Relaxed structures: SnPbSeTe

In SnPbSeTe, every Sn atom was replaced by Mn, Cu or Pt. Each began in the structure of SnPbSeTe, and the atoms and the lattice relaxed within its symmetry.

SnPbSeTe (Pmn21), relaxed in r2SCAN+rVV10 (our DFT code):
{"group": "Pmn2_1", "cell": {"a": 4.367, "b": 12.063, "c": 4.68}, "sites": [["Pb", "2a", 0, 0.6392, 0.0821], ["Se", "2a", 0, 0.8993, 0.5003], ["Sn", "2a", 0, 0.121, 0.3779], ["Te", "2a", 0, 0.3877, 0.0397]]}

SnPbSeTe (Pmn21), relaxed in LDA (VASP):
{"group": "Pmn2_1", "cell": {"a": 4.341, "b": 11.767, "c": 4.503}, "sites": [["Pb", "2a", 0, 0.6472, 0.0754], ["Se", "2a", 0, 0.8938, 0.49], ["Sn", "2a", 0, 0.123, 0.3873], ["Te", "2a", 0, 0.3882, 0.0473]]}

SnPbSeTe (Pmn21), relaxed in SCAN+rVV10 (VASP):
{"group": "Pmn2_1", "cell": {"a": 4.348, "b": 12.023, "c": 4.713}, "sites": [["Pb", "2a", 0, 0.6409, 0.0868], ["Se", "2a", 0, 0.8997, 0.5019], ["Sn", "2a", 0, 0.1222, 0.3801], ["Te", "2a", 0, 0.3889, 0.0312]]}

SnPbSeTe (Pmn21), relaxed in optB88-vdW (CP2K):
{"group": "Pmn2_1", "cell": {"a": 4.516, "b": 12.629, "c": 4.76}, "sites": [["Pb", "2a", 0, 0.6324, 0.1229], ["Se", "2a", 0, 0.8958, 0.4548], ["Sn", "2a", 0, 0.1142, 0.3421], ["Te", "2a", 0, 0.386, 0.0801]]}

MnPbSeTe (Pmn21), spin-polarized, not the ground state, relaxed in rVV10 (our DFT code):
{"group": "Pmn2_1", "cell": {"a": 4.498, "b": 11.218, "c": 4.935}, "sites": [["Mn", "2a", 0, 0.1023, 0.1121], ["Pb", "2a", 0, 0.6439, 0.2369], ["Se", "2a", 0, 0.904, 0.3616], ["Te", "2a", 0, 0.339, 0.2895]]}

MnPbSeTe (Pmn21), spin-polarized, not the ground state, relaxed in LDA (VASP):
{"group": "Pmn2_1", "cell": {"a": 4.349, "b": 10.772, "c": 4.763}, "sites": [["Mn", "2a", 0, 0.1041, 0.1019], ["Pb", "2a", 0, 0.6455, 0.2496], ["Se", "2a", 0, 0.9092, 0.3659], ["Te", "2a", 0, 0.3387, 0.2826]]}

CuPbSeTe (Pmn21), relaxed in rVV10 (our DFT code):
{"group": "Pmn2_1", "cell": {"a": 4.307, "b": 10.62, "c": 5.088}, "sites": [["Cu", "2a", 0, 0.093, 0.1022], ["Pb", "2a", 0, 0.6477, 0.2213], ["Se", "2a", 0, 0.9135, 0.3871], ["Te", "2a", 0, 0.3276, 0.2895]]}

CuPbSeTe (Pmn21), relaxed in LDA (VASP):
{"group": "Pmn2_1", "cell": {"a": 4.169, "b": 10.312, "c": 4.873}, "sites": [["Cu", "2a", 0, 0.0939, 0.0986], ["Pb", "2a", 0, 0.6453, 0.2333], ["Se", "2a", 0, 0.913, 0.3826], ["Te", "2a", 0, 0.3272, 0.2855]]}

PtPbSeTe (Pmn21), relaxed in rVV10 (our DFT code):
{"group": "Pmn2_1", "cell": {"a": 4.289, "b": 9.536, "c": 5.325}, "sites": [["Pb", "2a", 0, 0.727, 0.1223], ["Pt", "2a", 0, 0.1533, 0.2983], ["Se", "2a", 0, 0.9356, 0.558], ["Te", "2a", 0, 0.3861, 0.0215]]}

PtPbSeTe (Pmn21), relaxed in LDA (VASP):
{"group": "Pmn2_1", "cell": {"a": 4.088, "b": 9.231, "c": 5.193}, "sites": [["Pb", "2a", 0, 0.7284, 0.1185], ["Pt", "2a", 0, 0.1558, 0.3023], ["Se", "2a", 0, 0.9335, 0.5555], ["Te", "2a", 0, 0.3901, 0.0237]]}

PtPbSeTe (Pmn21), relaxed in SCAN+rVV10 (VASP):
{"group": "Pmn2_1", "cell": {"a": 4.105, "b": 9.329, "c": 5.211}, "sites": [["Pb", "2a", 0, 0.7283, 0.1175], ["Pt", "2a", 0, 0.154, 0.2998], ["Se", "2a", 0, 0.9357, 0.5571], ["Te", "2a", 0, 0.3849, 0.0255]]}

PtPbSeTe (Pmn21), relaxed in optB88-vdW (CP2K):
{"group": "Pmn2_1", "cell": {"a": 4.276, "b": 9.622, "c": 5.334}, "sites": [["Pb", "2a", 0, 0.7306, 0.1226], ["Pt", "2a", 0, 0.1515, 0.2967], ["Se", "2a", 0, 0.9363, 0.5568], ["Te", "2a", 0, 0.3847, 0.0239]]}
